Relaxed structures: Ca3N2

In Ca3N2, every Ca atom was replaced by Mg, Zn, Sr or Cd. Each began in the structure of Ca3N2, and the atoms and the lattice relaxed within its symmetry.

Ca3N2 (C2/m), relaxed in HSEsol:
{"group": "C2/m", "cell": {"a": 14.768, "b": 3.742, "c": 9.216, "beta": 100.46}, "sites": [["Ca", "2a", 0, 0, 0], ["Ca", "4i", 0.0305, 0, 0.6598], ["Ca", "4i", 0.1266, 0.5, 0.2789], ["Ca", "4i", 0.1721, 0.5, 0.9659], ["Ca", "4i", 0.2097, 0.5, 0.6213], ["N", "4i", 0.031, 0.5, 0.8117], ["N", "4i", 0.1408, 0, 0.488], ["N", "4i", 0.1831, 0, 0.1312]]}

Mg3N2 (C2/m), relaxed in r2SCAN+D4:
{"group": "C2/m", "cell": {"a": 13.202, "b": 3.275, "c": 8.055, "beta": 100.71}, "sites": [["Mg", "2a", 0, 0, 0], ["Mg", "4i", 0.0351, 0, 0.6646], ["Mg", "4i", 0.1231, 0.5, 0.2812], ["Mg", "4i", 0.1723, 0.5, 0.9693], ["Mg", "4i", 0.2097, 0.5, 0.622], ["N", "4i", 0.0323, 0.5, 0.818], ["N", "4i", 0.1357, 0, 0.4873], ["N", "4i", 0.1896, 0, 0.1372]]}

Mg3N2 (C2/m), relaxed in HSEsol:
{"group": "C2/m", "cell": {"a": 13.147, "b": 3.262, "c": 8.027, "beta": 100.66}, "sites": [["Mg", "2a", 0, 0, 0], ["Mg", "4i", 0.0348, 0, 0.6644], ["Mg", "4i", 0.1232, 0.5, 0.2811], ["Mg", "4i", 0.1723, 0.5, 0.9693], ["Mg", "4i", 0.2097, 0.5, 0.6219], ["N", "4i", 0.0323, 0.5, 0.818], ["N", "4i", 0.1358, 0, 0.487], ["N", "4i", 0.1897, 0, 0.1375]]}

Zn3N2 (C2/m), unstable to distortion according to a learned potential, relaxed in r2SCAN+D4:
{"group": "C2/m", "cell": {"a": 13.377, "b": 3.164, "c": 7.868, "beta": 102.81}, "sites": [["N", "4i", 0.0281, 0.5, 0.8263], ["N", "4i", 0.1273, 0, 0.492], ["N", "4i", 0.1992, 0, 0.149], ["Zn", "2a", 0, 0, 0], ["Zn", "4i", 0.0324, 0, 0.6627], ["Zn", "4i", 0.1275, 0.5, 0.282], ["Zn", "4i", 0.1716, 0.5, 0.9692], ["Zn", "4i", 0.2002, 0.5, 0.6235]]}

Zn3N2 (C2/m), unstable to distortion according to a learned potential, relaxed in HSEsol:
{"group": "C2/m", "cell": {"a": 13.279, "b": 3.157, "c": 7.843, "beta": 102.62}, "sites": [["N", "4i", 0.0286, 0.5, 0.8261], ["N", "4i", 0.1279, 0, 0.4918], ["N", "4i", 0.1988, 0, 0.1489], ["Zn", "2a", 0, 0, 0], ["Zn", "4i", 0.0318, 0, 0.6628], ["Zn", "4i", 0.1269, 0.5, 0.2814], ["Zn", "4i", 0.1717, 0.5, 0.97], ["Zn", "4i", 0.2007, 0.5, 0.623]]}

Zn3N2 (C2/m), unstable to distortion according to a learned potential, relaxed in HSE06:
{"group": "C2/m", "cell": {"a": 13.45, "b": 3.187, "c": 7.922, "beta": 102.79}, "sites": [["N", "4i", 0.0285, 0.5, 0.8265], ["N", "4i", 0.1275, 0, 0.4926], ["N", "4i", 0.1991, 0, 0.1492], ["Zn", "2a", 0, 0, 0], ["Zn", "4i", 0.0318, 0, 0.6632], ["Zn", "4i", 0.1266, 0.5, 0.282], ["Zn", "4i", 0.1717, 0.5, 0.971], ["Zn", "4i", 0.2, 0.5, 0.6237]]}

Sr3N2 (C2/m), relaxed in r2SCAN:
{"group": "C2/m", "cell": {"a": 15.895, "b": 4.059, "c": 10.066, "beta": 100.67}, "sites": [["N", "4i", 0.0296, 0.5, 0.8101], ["N", "4i", 0.1418, 0, 0.4881], ["N", "4i", 0.1802, 0, 0.1279], ["Sr", "2a", 0, 0, 0], ["Sr", "4i", 0.0272, 0, 0.658], ["Sr", "4i", 0.1283, 0.5, 0.2736], ["Sr", "4i", 0.1723, 0.5, 0.9613], ["Sr", "4i", 0.2087, 0.5, 0.6184]]}

Sr3N2 (C2/m), relaxed in r2SCAN+D4:
{"group": "C2/m", "cell": {"a": 15.848, "b": 4.047, "c": 10.029, "beta": 100.62}, "sites": [["N", "4i", 0.0297, 0.5, 0.8102], ["N", "4i", 0.1418, 0, 0.4882], ["N", "4i", 0.1803, 0, 0.1284], ["Sr", "2a", 0, 0, 0], ["Sr", "4i", 0.0274, 0, 0.6578], ["Sr", "4i", 0.1283, 0.5, 0.2744], ["Sr", "4i", 0.1723, 0.5, 0.9617], ["Sr", "4i", 0.2087, 0.5, 0.6191]]}

Sr3N2 (C2/m), relaxed in HSEsol:
{"group": "C2/m", "cell": {"a": 15.721, "b": 4.01, "c": 9.936, "beta": 100.65}, "sites": [["N", "4i", 0.03, 0.5, 0.8102], ["N", "4i", 0.1417, 0, 0.4884], ["N", "4i", 0.1808, 0, 0.129], ["Sr", "2a", 0, 0, 0], ["Sr", "4i", 0.0276, 0, 0.6579], ["Sr", "4i", 0.1281, 0.5, 0.2748], ["Sr", "4i", 0.1723, 0.5, 0.9626], ["Sr", "4i", 0.2091, 0.5, 0.6192]]}

Cd3N2 (C2/m), unstable to distortion according to a learned potential, relaxed in r2SCAN:
{"group": "C2/m", "cell": {"a": 15.177, "b": 3.477, "c": 8.784, "beta": 101.58}, "sites": [["Cd", "2a", 0, 0, 0], ["Cd", "4i", 0.038, 0, 0.6612], ["Cd", "4i", 0.1257, 0.5, 0.2831], ["Cd", "4i", 0.1706, 0.5, 0.9631], ["Cd", "4i", 0.2056, 0.5, 0.6254], ["N", "4i", 0.0275, 0.5, 0.8283], ["N", "4i", 0.1292, 0, 0.484], ["N", "4i", 0.1963, 0, 0.1475]]}

Cd3N2 (C2/m), unstable to distortion according to a learned potential, relaxed in PBEsol:
{"group": "C2/m", "cell": {"a": 15.128, "b": 3.445, "c": 8.725, "beta": 101.54}, "sites": [["Cd", "2a", 0, 0, 0], ["Cd", "4i", 0.0384, 0, 0.661], ["Cd", "4i", 0.1259, 0.5, 0.2827], ["Cd", "4i", 0.1705, 0.5, 0.9626], ["Cd", "4i", 0.2052, 0.5, 0.6248], ["N", "4i", 0.0274, 0.5, 0.8291], ["N", "4i", 0.1284, 0, 0.4826], ["N", "4i", 0.197, 0, 0.1486]]}

Cd3N2 (C2/m), unstable to distortion according to a learned potential, relaxed in r2SCAN+D4:
{"group": "C2/m", "cell": {"a": 15.102, "b": 3.463, "c": 8.755, "beta": 101.52}, "sites": [["Cd", "2a", 0, 0, 0], ["Cd", "4i", 0.0381, 0, 0.6609], ["Cd", "4i", 0.1258, 0.5, 0.2828], ["Cd", "4i", 0.1706, 0.5, 0.9621], ["Cd", "4i", 0.2058, 0.5, 0.6255], ["N", "4i", 0.0275, 0.5, 0.828], ["N", "4i", 0.1295, 0, 0.4836], ["N", "4i", 0.196, 0, 0.1471]]}

Cd3N2 (C2/m), unstable to distortion according to a learned potential, relaxed in HSEsol:
{"group": "C2/m", "cell": {"a": 14.958, "b": 3.444, "c": 8.683, "beta": 101.53}, "sites": [["Cd", "2a", 0, 0, 0], ["Cd", "4i", 0.0377, 0, 0.6615], ["Cd", "4i", 0.1254, 0.5, 0.2825], ["Cd", "4i", 0.1708, 0.5, 0.9639], ["Cd", "4i", 0.2057, 0.5, 0.6246], ["N", "4i", 0.0279, 0.5, 0.8282], ["N", "4i", 0.1293, 0, 0.4845], ["N", "4i", 0.1966, 0, 0.1478]]}

Cd3N2 (C2/m), unstable to distortion according to a learned potential, relaxed in HSE06:
{"group": "C2/m", "cell": {"a": 15.171, "b": 3.482, "c": 8.769, "beta": 101.6}, "sites": [["Cd", "2a", 0, 0, 0], ["Cd", "4i", 0.0385, 0, 0.6623], ["Cd", "4i", 0.1244, 0.5, 0.2836], ["Cd", "4i", 0.1708, 0.5, 0.9655], ["Cd", "4i", 0.206, 0.5, 0.6252], ["N", "4i", 0.0282, 0.5, 0.8282], ["N", "4i", 0.1295, 0, 0.4858], ["N", "4i", 0.1967, 0, 0.1479]]}

Cd3N2 (C2/m), held on the lattice of Ca3N2, relaxed in r2SCAN:
{"group": "C2/m", "cell": {"a": 14.871, "b": 3.777, "c": 9.299, "beta": 100.52}, "sites": [["Cd", "2a", 0, 0, 0], ["Cd", "4i", 0.0116, 0, 0.6634], ["Cd", "4i", 0.143, 0.5, 0.225], ["Cd", "4i", 0.1667, 0.5, 0.9074], ["Cd", "4i", 0.1907, 0.5, 0.5852], ["N", "4i", 0.0177, 0.5, 0.8293], ["N", "4i", 0.1234, 0, 0.5134], ["N", "4i", 0.1953, 0, 0.1383]]}

Cd3N2 (C2/m), held on the lattice of Ca3N2, relaxed in r2SCAN+D4:
{"group": "C2/m", "cell": {"a": 14.825, "b": 3.768, "c": 9.271, "beta": 100.48}, "sites": [["Cd", "2a", 0, 0, 0], ["Cd", "4i", 0.014, 0, 0.6624], ["Cd", "4i", 0.1417, 0.5, 0.2314], ["Cd", "4i", 0.1672, 0.5, 0.913], ["Cd", "4i", 0.1939, 0.5, 0.5907], ["N", "4i", 0.0184, 0.5, 0.8293], ["N", "4i", 0.1251, 0, 0.5095], ["N", "4i", 0.1967, 0, 0.1436]]}

Cd3N2 (C2/m), held on the lattice of Ca3N2, relaxed in HSEsol:
{"group": "C2/m", "cell": {"a": 14.758, "b": 3.743, "c": 9.22, "beta": 100.46}, "sites": [["Cd", "2a", 0, 0, 0], ["Cd", "4i", 0.0103, 0, 0.6619], ["Cd", "4i", 0.1427, 0.5, 0.2234], ["Cd", "4i", 0.1654, 0.5, 0.9047], ["Cd", "4i", 0.191, 0.5, 0.5863], ["N", "4i", 0.0174, 0.5, 0.8313], ["N", "4i", 0.1228, 0, 0.5146], ["N", "4i", 0.2007, 0, 0.1512]]}

Cd3N2 (C2/m), held on the lattice of Ca3N2, relaxed in HSE06:
{"group": "C2/m", "cell": {"a": 14.941, "b": 3.772, "c": 9.297, "beta": 100.54}, "sites": [["Cd", "2a", 0, 0, 0], ["Cd", "4i", 0.0094, 0, 0.6619], ["Cd", "4i", 0.1435, 0.5, 0.2215], ["Cd", "4i", 0.1649, 0.5, 0.9019], ["Cd", "4i", 0.1888, 0.5, 0.5847], ["N", "4i", 0.0171, 0.5, 0.832], ["N", "4i", 0.1215, 0, 0.5161], ["N", "4i", 0.2022, 0, 0.1537]]}
